Relaxed structures: C12H16CdN2O8

Hydrostatic pressure was applied to C12H16CdN2O8. The atoms and the lattice relaxed at each pressure.

C12H16CdN2O8 (C2/m), relaxed in r2SCAN+D3(BJ):
{"group": "C2/m", "cell": {"a": 14.351, "b": 6.787, "c": 8.447, "beta": 116.87}, "sites": [["C", "4i", 0.154, 0.5, 0.6004], ["C", "4i", 0.1541, 0.5, 0.436], ["C", "4i", 0.1592, 0, 0.4104], ["C", "4i", 0.2435, 0, 0.7415], ["C", "4i", 0.2486, 0.5, 0.7526], ["C", "4i", 0.2495, 0.5, 0.4303], ["Cd", "2a", 0, 0, 0], ["H", "4i", 0.0821, 0.5, 0.3135], ["H", "4i", 0.0823, 0.5, 0.6131], ["H", "4i", 0.084, 0, 0.4114], ["H", "4i", 0.2483, 0, 0.1165], ["H", "8j", 0.1025, 0.1679, 0.8217], ["H", "8j", 0.1054, 0.3287, 0.9592], ["N", "4i", 0.1594, 0, 0.2526], ["O", "4i", 0.1531, 0, 0.7311], ["O", "4i", 0.1725, 0.5, 0.1167], ["O", "8j", 0.0595, 0.2366, 0.8676]]}

C12H16CdN2O8 (C2/m), relaxed in rVV10:
{"group": "C2/m", "cell": {"a": 14.409, "b": 6.85, "c": 8.499, "beta": 117.03}, "sites": [["C", "4i", 0.1521, 0.5, 0.5975], ["C", "4i", 0.1526, 0.5, 0.4334], ["C", "4i", 0.16, 0, 0.4108], ["C", "4i", 0.2435, 0, 0.7418], ["C", "4i", 0.2466, 0.5, 0.751], ["C", "4i", 0.2486, 0.5, 0.4291], ["Cd", "2a", 0, 0, 0], ["H", "4i", 0.0799, 0.5, 0.6092], ["H", "4i", 0.0803, 0.5, 0.3105], ["H", "4i", 0.0845, 0, 0.4109], ["H", "4i", 0.2492, 0.5, 0.8815], ["H", "8j", 0.1012, 0.169, 0.8182], ["H", "8j", 0.1046, 0.3303, 0.9565], ["N", "4i", 0.1606, 0, 0.253], ["O", "4i", 0.152, 0, 0.7296], ["O", "4i", 0.1723, 0.5, 0.1144], ["O", "8j", 0.0576, 0.2397, 0.863]]}

C12H16CdN2O8 (C2/m), relaxed in r2SCAN+D3(BJ)-ATM:
{"group": "C2/m", "cell": {"a": 14.4, "b": 6.815, "c": 8.457, "beta": 116.89}, "sites": [["C", "4i", 0.1548, 0.5, 0.4364], ["C", "4i", 0.1551, 0.5, 0.6009], ["C", "4i", 0.1591, 0, 0.411], ["C", "4i", 0.2439, 0, 0.7421], ["C", "4i", 0.2495, 0.5, 0.7527], ["C", "4i", 0.2497, 0.5, 0.4301], ["Cd", "2a", 0, 0, 0], ["H", "4i", 0.0829, 0.5, 0.3143], ["H", "4i", 0.0838, 0.5, 0.614], ["H", "4i", 0.0843, 0, 0.4124], ["H", "4i", 0.2471, 0, 0.1164], ["H", "8j", 0.1032, 0.1674, 0.8232], ["H", "8j", 0.1055, 0.328, 0.9598], ["N", "4i", 0.1589, 0, 0.253], ["O", "4i", 0.1541, 0, 0.7326], ["O", "4i", 0.172, 0.5, 0.1168], ["O", "8j", 0.0601, 0.2355, 0.8688]]}

C12H16CdN2O8 (C2/m), relaxed in HSE06+D3(BJ):
{"group": "C2/m", "cell": {"a": 14.54, "b": 6.944, "c": 8.408, "beta": 117.56}, "sites": [["C", "4i", 0.1551, 0.5, 0.4283], ["C", "4i", 0.1562, 0.5, 0.5939], ["C", "4i", 0.1601, 0, 0.4163], ["C", "4i", 0.245, 0, 0.7503], ["C", "4i", 0.249, 0.5, 0.4229], ["C", "4i", 0.2496, 0, 0.2526], ["Cd", "2a", 0, 0, 0], ["H", "4i", 0.0831, 0.5, 0.3047], ["H", "4i", 0.0854, 0.5, 0.6062], ["H", "4i", 0.0861, 0, 0.4177], ["H", "4i", 0.246, 0, 0.1208], ["H", "8j", 0.1022, 0.165, 0.8232], ["H", "8j", 0.1037, 0.3256, 0.9568], ["N", "4i", 0.1591, 0, 0.2575], ["O", "4i", 0.156, 0, 0.739], ["O", "4i", 0.1715, 0.5, 0.1067], ["O", "8j", 0.0594, 0.2309, 0.8683]]}

C12H16CdN2O8 (C2/m), at 1.5 GPa, relaxed in r2SCAN+D3(BJ):
{"group": "C2/m", "cell": {"a": 13.892, "b": 6.515, "c": 8.431, "beta": 116.22}, "sites": [["C", "4i", 0.1472, 0.5, 0.6038], ["C", "4i", 0.1493, 0.5, 0.4408], ["C", "4i", 0.159, 0, 0.4042], ["C", "4i", 0.2416, 0, 0.7321], ["C", "4i", 0.2433, 0.5, 0.756], ["C", "4i", 0.2484, 0.5, 0.437], ["Cd", "2a", 0, 0, 0], ["H", "4i", 0.0732, 0.5, 0.6165], ["H", "4i", 0.0765, 0.5, 0.3179], ["H", "4i", 0.0811, 0, 0.4043], ["H", "4i", 0.2451, 0.5, 0.8862], ["H", "8j", 0.1019, 0.172, 0.8162], ["H", "8j", 0.108, 0.3342, 0.9607], ["N", "4i", 0.1615, 0, 0.2479], ["O", "4i", 0.1476, 0, 0.7191], ["O", "4i", 0.1737, 0.5, 0.1255], ["O", "8j", 0.0591, 0.2458, 0.865]]}

C12H16CdN2O8 (C2/m), at 1.5 GPa, relaxed in rVV10:
{"group": "C2/m", "cell": {"a": 14.001, "b": 6.589, "c": 8.474, "beta": 116.43}, "sites": [["C", "4i", 0.1463, 0.5, 0.6017], ["C", "4i", 0.1484, 0.5, 0.4384], ["C", "4i", 0.1598, 0, 0.405], ["C", "4i", 0.242, 0, 0.7333], ["C", "4i", 0.2422, 0.5, 0.755], ["C", "4i", 0.2475, 0.5, 0.4353], ["Cd", "2a", 0, 0, 0], ["H", "4i", 0.0722, 0.5, 0.6136], ["H", "4i", 0.0754, 0.5, 0.3152], ["H", "4i", 0.082, 0, 0.4046], ["H", "4i", 0.2439, 0.5, 0.8851], ["H", "8j", 0.1006, 0.1724, 0.8131], ["H", "8j", 0.1067, 0.3352, 0.9577], ["N", "4i", 0.1623, 0, 0.2483], ["O", "4i", 0.1474, 0, 0.719], ["O", "4i", 0.1732, 0.5, 0.1223], ["O", "8j", 0.0572, 0.2478, 0.8603]]}

C12H16CdN2O8 (C2/m), at 1.5 GPa, relaxed in r2SCAN+D3(BJ)-ATM:
{"group": "C2/m", "cell": {"a": 13.939, "b": 6.538, "c": 8.434, "beta": 116.28}, "sites": [["C", "4i", 0.148, 0.5, 0.6034], ["C", "4i", 0.15, 0.5, 0.4403], ["C", "4i", 0.1589, 0, 0.4047], ["C", "4i", 0.2415, 0, 0.7327], ["C", "4i", 0.2439, 0.5, 0.7556], ["C", "4i", 0.2487, 0.5, 0.4364], ["Cd", "2a", 0, 0, 0], ["H", "4i", 0.0742, 0.5, 0.6159], ["H", "4i", 0.0773, 0.5, 0.3175], ["H", "4i", 0.0813, 0, 0.4047], ["H", "4i", 0.2457, 0.5, 0.8857], ["H", "8j", 0.1019, 0.1716, 0.8167], ["H", "8j", 0.1079, 0.3337, 0.9607], ["N", "4i", 0.1612, 0, 0.2484], ["O", "4i", 0.1479, 0, 0.7199], ["O", "4i", 0.174, 0.5, 0.1248], ["O", "8j", 0.0592, 0.245, 0.8654]]}

C12H16CdN2O8 (C2/m), at 1.5 GPa, relaxed in HSE06+D3(BJ):
{"group": "C2/m", "cell": {"a": 14.052, "b": 6.626, "c": 8.363, "beta": 116.62}, "sites": [["C", "4i", 0.1491, 0.5, 0.6003], ["C", "4i", 0.1501, 0.5, 0.4356], ["C", "4i", 0.1603, 0, 0.4085], ["C", "4i", 0.2431, 0, 0.7394], ["C", "4i", 0.2447, 0.5, 0.7536], ["C", "4i", 0.2476, 0.5, 0.4313], ["Cd", "2a", 0, 0, 0], ["H", "4i", 0.076, 0.5, 0.613], ["H", "4i", 0.0773, 0.5, 0.3119], ["H", "4i", 0.0837, 0, 0.4096], ["H", "4i", 0.2469, 0.5, 0.8849], ["H", "8j", 0.1007, 0.1702, 0.8157], ["H", "8j", 0.1056, 0.3324, 0.9576], ["N", "4i", 0.1616, 0, 0.2509], ["O", "4i", 0.1506, 0, 0.7259], ["O", "4i", 0.173, 0.5, 0.1171], ["O", "8j", 0.058, 0.2416, 0.8636]]}

C12H16CdN2O8 (C2/m), at 3 GPa, relaxed in r2SCAN+D3(BJ):
{"group": "C2/m", "cell": {"a": 13.612, "b": 6.319, "c": 8.437, "beta": 115.89}, "sites": [["C", "4i", 0.1444, 0.5, 0.5999], ["C", "4i", 0.1495, 0.5, 0.4392], ["C", "4i", 0.1559, 0, 0.4], ["C", "4i", 0.2328, 0, 0.7239], ["C", "4i", 0.2404, 0.5, 0.7536], ["C", "4i", 0.2482, 0, 0.56], ["Cd", "2a", 0, 0, 0], ["H", "4i", 0.0682, 0.5, 0.6105], ["H", "4i", 0.0757, 0, 0.3973], ["H", "4i", 0.0767, 0.5, 0.3152], ["H", "4i", 0.24, 0.5, 0.882], ["H", "8j", 0.0987, 0.1745, 0.8113], ["H", "8j", 0.1128, 0.3364, 0.9642], ["N", "4i", 0.1614, 0, 0.2465], ["O", "4i", 0.1352, 0, 0.7034], ["O", "4i", 0.1844, 0.5, 0.1302], ["O", "8j", 0.0594, 0.2539, 0.8665]]}

C12H16CdN2O8 (C2/m), at 3 GPa, relaxed in rVV10:
{"group": "C2/m", "cell": {"a": 13.739, "b": 6.388, "c": 8.477, "beta": 116.09}, "sites": [["C", "4i", 0.144, 0.5, 0.5973], ["C", "4i", 0.1492, 0.5, 0.4364], ["C", "4i", 0.1564, 0, 0.4007], ["C", "4i", 0.2323, 0, 0.725], ["C", "4i", 0.2396, 0.5, 0.7523], ["C", "4i", 0.2485, 0, 0.5618], ["Cd", "2a", 0, 0, 0], ["H", "4i", 0.0677, 0.5, 0.6068], ["H", "4i", 0.0763, 0, 0.3975], ["H", "4i", 0.0764, 0.5, 0.312], ["H", "4i", 0.2388, 0.5, 0.8806], ["H", "8j", 0.0967, 0.1755, 0.8081], ["H", "8j", 0.1116, 0.3373, 0.9618], ["N", "4i", 0.1622, 0, 0.247], ["O", "4i", 0.1341, 0, 0.7025], ["O", "4i", 0.1853, 0.5, 0.1268], ["O", "8j", 0.0572, 0.2565, 0.8625]]}

C12H16CdN2O8 (C2/m), at 3 GPa, relaxed in r2SCAN+D3(BJ)-ATM:
{"group": "C2/m", "cell": {"a": 13.65, "b": 6.338, "c": 8.439, "beta": 115.94}, "sites": [["C", "4i", 0.1449, 0.5, 0.5998], ["C", "4i", 0.1498, 0.5, 0.439], ["C", "4i", 0.156, 0, 0.4003], ["C", "4i", 0.2331, 0, 0.7245], ["C", "4i", 0.2408, 0.5, 0.7535], ["C", "4i", 0.2482, 0, 0.5604], ["Cd", "2a", 0, 0, 0], ["H", "4i", 0.0689, 0.5, 0.6103], ["H", "4i", 0.076, 0, 0.3978], ["H", "4i", 0.0771, 0.5, 0.315], ["H", "4i", 0.2404, 0.5, 0.8819], ["H", "8j", 0.0988, 0.1744, 0.8117], ["H", "8j", 0.1125, 0.3361, 0.964], ["N", "4i", 0.1613, 0, 0.2467], ["O", "4i", 0.1359, 0, 0.7045], ["O", "4i", 0.184, 0.5, 0.1298], ["O", "8j", 0.0594, 0.2532, 0.8666]]}

C12H16CdN2O8 (C2/m), at 3 GPa, relaxed in HSE06+D3(BJ):
{"group": "C2/m", "cell": {"a": 13.764, "b": 6.4, "c": 8.366, "beta": 116.25}, "sites": [["C", "4i", 0.1459, 0.5, 0.5965], ["C", "4i", 0.1501, 0.5, 0.4342], ["C", "4i", 0.1573, 0, 0.4036], ["C", "4i", 0.2341, 0, 0.7303], ["C", "4i", 0.2413, 0.5, 0.7515], ["C", "4i", 0.2491, 0, 0.5651], ["Cd", "2a", 0, 0, 0], ["H", "4i", 0.0706, 0.5, 0.6068], ["H", "4i", 0.0774, 0.5, 0.3094], ["H", "4i", 0.0783, 0, 0.4017], ["H", "4i", 0.2411, 0.5, 0.8809], ["H", "8j", 0.0971, 0.1739, 0.8101], ["H", "8j", 0.11, 0.3357, 0.9613], ["N", "4i", 0.162, 0, 0.2488], ["O", "4i", 0.138, 0, 0.709], ["O", "4i", 0.1841, 0.5, 0.1225], ["O", "8j", 0.0577, 0.251, 0.8646]]}

C12H16CdN2O8 (C2/m), at 4.5 GPa, relaxed in r2SCAN+D3(BJ):
{"group": "C2/m", "cell": {"a": 13.435, "b": 6.185, "c": 8.416, "beta": 115.72}, "sites": [["C", "4i", 0.1422, 0.5, 0.5988], ["C", "4i", 0.1487, 0.5, 0.4385], ["C", "4i", 0.1546, 0, 0.398], ["C", "4i", 0.229, 0, 0.7202], ["C", "4i", 0.2386, 0.5, 0.7533], ["C", "4i", 0.2473, 0, 0.5587], ["Cd", "2a", 0, 0, 0], ["H", "4i", 0.0651, 0.5, 0.6089], ["H", "4i", 0.0732, 0, 0.3943], ["H", "4i", 0.0757, 0.5, 0.3138], ["H", "4i", 0.2374, 0.5, 0.8813], ["H", "8j", 0.0971, 0.1755, 0.8081], ["H", "8j", 0.115, 0.3377, 0.9652], ["N", "4i", 0.1617, 0, 0.2454], ["O", "4i", 0.1295, 0, 0.6959], ["O", "4i", 0.1891, 0.5, 0.1318], ["O", "8j", 0.0593, 0.2584, 0.8661]]}

C12H16CdN2O8 (C2/m), at 4.5 GPa, relaxed in rVV10:
{"group": "C2/m", "cell": {"a": 13.536, "b": 6.252, "c": 8.462, "beta": 115.84}, "sites": [["C", "4i", 0.1419, 0.5, 0.597], ["C", "4i", 0.1484, 0.5, 0.4367], ["C", "4i", 0.1551, 0, 0.3986], ["C", "4i", 0.2287, 0, 0.7207], ["C", "4i", 0.2379, 0.5, 0.7524], ["C", "4i", 0.2476, 0, 0.5599], ["Cd", "2a", 0, 0, 0], ["H", "4i", 0.0645, 0.5, 0.6064], ["H", "4i", 0.0737, 0, 0.3946], ["H", "4i", 0.0752, 0.5, 0.3118], ["H", "4i", 0.2364, 0.5, 0.8804], ["H", "8j", 0.0954, 0.1766, 0.8053], ["H", "8j", 0.1141, 0.3384, 0.9635], ["N", "4i", 0.1622, 0, 0.2457], ["O", "4i", 0.1284, 0, 0.6948], ["O", "4i", 0.1897, 0.5, 0.1295], ["O", "8j", 0.0575, 0.2608, 0.863]]}

C12H16CdN2O8 (C2/m), at 4.5 GPa, relaxed in r2SCAN+D3(BJ)-ATM:
{"group": "C2/m", "cell": {"a": 13.454, "b": 6.202, "c": 8.42, "beta": 115.73}, "sites": [["C", "4i", 0.1426, 0.5, 0.5989], ["C", "4i", 0.1489, 0.5, 0.4387], ["C", "4i", 0.1547, 0, 0.3981], ["C", "4i", 0.2293, 0, 0.7204], ["C", "4i", 0.2389, 0.5, 0.7533], ["C", "4i", 0.2473, 0, 0.5588], ["Cd", "2a", 0, 0, 0], ["H", "4i", 0.0655, 0.5, 0.609], ["H", "4i", 0.0734, 0, 0.3946], ["H", "4i", 0.0759, 0.5, 0.314], ["H", "4i", 0.2377, 0.5, 0.8813], ["H", "8j", 0.0972, 0.1755, 0.8084], ["H", "8j", 0.115, 0.3374, 0.9652], ["N", "4i", 0.1616, 0, 0.2455], ["O", "4i", 0.13, 0, 0.6966], ["O", "4i", 0.1887, 0.5, 0.1319], ["O", "8j", 0.0594, 0.2578, 0.8664]]}

C12H16CdN2O8 (C2/m), at 4.5 GPa, relaxed in HSE06+D3(BJ):
{"group": "C2/m", "cell": {"a": 13.556, "b": 6.246, "c": 8.348, "beta": 115.97}, "sites": [["C", "4i", 0.1436, 0.5, 0.5958], ["C", "4i", 0.1494, 0.5, 0.4342], ["C", "4i", 0.1559, 0, 0.4009], ["C", "4i", 0.2296, 0, 0.7254], ["C", "4i", 0.2393, 0.5, 0.7516], ["C", "4i", 0.2478, 0, 0.563], ["Cd", "2a", 0, 0, 0], ["H", "4i", 0.067, 0.5, 0.6055], ["H", "4i", 0.0754, 0, 0.3979], ["H", "4i", 0.0764, 0.5, 0.3088], ["H", "4i", 0.238, 0.5, 0.8804], ["H", "8j", 0.0952, 0.1757, 0.8065], ["H", "8j", 0.1126, 0.3376, 0.963], ["N", "4i", 0.1622, 0, 0.2472], ["O", "4i", 0.1312, 0, 0.6999], ["O", "4i", 0.1897, 0.5, 0.1253], ["O", "8j", 0.0576, 0.2565, 0.8646]]}

C12H16CdN2O8 (C2/m), at 6 GPa, relaxed in r2SCAN+D3(BJ):
{"group": "C2/m", "cell": {"a": 13.292, "b": 6.077, "c": 8.391, "beta": 115.58}, "sites": [["C", "4i", 0.1406, 0.5, 0.5981], ["C", "4i", 0.148, 0.5, 0.438], ["C", "4i", 0.1538, 0, 0.3965], ["C", "4i", 0.226, 0, 0.7173], ["C", "4i", 0.2372, 0.5, 0.7533], ["C", "4i", 0.2466, 0, 0.5579], ["Cd", "2a", 0, 0, 0], ["H", "4i", 0.0626, 0.5, 0.6079], ["H", "4i", 0.0714, 0, 0.3922], ["H", "4i", 0.0747, 0.5, 0.3126], ["H", "4i", 0.2354, 0.5, 0.8812], ["H", "8j", 0.0955, 0.1761, 0.805], ["H", "8j", 0.117, 0.338, 0.966], ["N", "4i", 0.1619, 0, 0.2445], ["O", "4i", 0.1248, 0, 0.6897], ["O", "4i", 0.1931, 0.5, 0.1328], ["O", "8j", 0.0593, 0.2616, 0.866]]}

C12H16CdN2O8 (C2/m), at 6 GPa, relaxed in rVV10:
{"group": "C2/m", "cell": {"a": 13.432, "b": 6.145, "c": 8.419, "beta": 115.73}, "sites": [["C", "4i", 0.1406, 0.5, 0.5959], ["C", "4i", 0.148, 0.5, 0.4355], ["C", "4i", 0.1544, 0, 0.3971], ["C", "4i", 0.2256, 0, 0.7185], ["C", "4i", 0.2366, 0.5, 0.7526], ["C", "4i", 0.2468, 0, 0.5595], ["Cd", "2a", 0, 0, 0], ["H", "4i", 0.0626, 0.5, 0.6049], ["H", "4i", 0.0722, 0, 0.3925], ["H", "4i", 0.0748, 0.5, 0.3097], ["H", "4i", 0.2346, 0.5, 0.8807], ["H", "8j", 0.0933, 0.1774, 0.802], ["H", "8j", 0.1153, 0.339, 0.964], ["N", "4i", 0.1626, 0, 0.2445], ["O", "4i", 0.1239, 0, 0.6891], ["O", "4i", 0.1941, 0.5, 0.1293], ["O", "8j", 0.0569, 0.2643, 0.8623]]}

C12H16CdN2O8 (C2/m), at 6 GPa, relaxed in r2SCAN+D3(BJ)-ATM:
{"group": "C2/m", "cell": {"a": 13.313, "b": 6.093, "c": 8.397, "beta": 115.61}, "sites": [["C", "4i", 0.1409, 0.5, 0.5982], ["C", "4i", 0.1481, 0.5, 0.4381], ["C", "4i", 0.1538, 0, 0.3967], ["C", "4i", 0.2265, 0, 0.7177], ["C", "4i", 0.2375, 0.5, 0.7533], ["C", "4i", 0.2467, 0, 0.5579], ["Cd", "2a", 0, 0, 0], ["H", "4i", 0.063, 0.5, 0.6081], ["H", "4i", 0.0716, 0, 0.3925], ["H", "4i", 0.0749, 0.5, 0.3128], ["H", "4i", 0.2358, 0.5, 0.8812], ["H", "8j", 0.0959, 0.176, 0.8056], ["H", "8j", 0.1168, 0.338, 0.9659], ["N", "4i", 0.1618, 0, 0.2446], ["O", "4i", 0.1256, 0, 0.6906], ["O", "4i", 0.1924, 0.5, 0.1328], ["O", "8j", 0.0594, 0.261, 0.8661]]}

C12H16CdN2O8 (C2/m), at 6 GPa, relaxed in HSE06+D3(BJ):
{"group": "C2/m", "cell": {"a": 13.391, "b": 6.133, "c": 8.324, "beta": 115.78}, "sites": [["C", "4i", 0.1416, 0.5, 0.5957], ["C", "4i", 0.1483, 0.5, 0.4344], ["C", "4i", 0.1551, 0, 0.3992], ["C", "4i", 0.227, 0, 0.7224], ["C", "4i", 0.2378, 0.5, 0.752], ["C", "4i", 0.2474, 0, 0.5617], ["Cd", "2a", 0, 0, 0], ["H", "4i", 0.0642, 0.5, 0.6054], ["H", "4i", 0.0736, 0, 0.3957], ["H", "4i", 0.0751, 0.5, 0.3084], ["H", "4i", 0.236, 0.5, 0.8808], ["H", "8j", 0.094, 0.1767, 0.804], ["H", "8j", 0.1144, 0.3386, 0.964], ["N", "4i", 0.1625, 0, 0.2461], ["O", "4i", 0.127, 0, 0.6941], ["O", "4i", 0.193, 0.5, 0.1269], ["O", "8j", 0.0576, 0.2602, 0.8645]]}
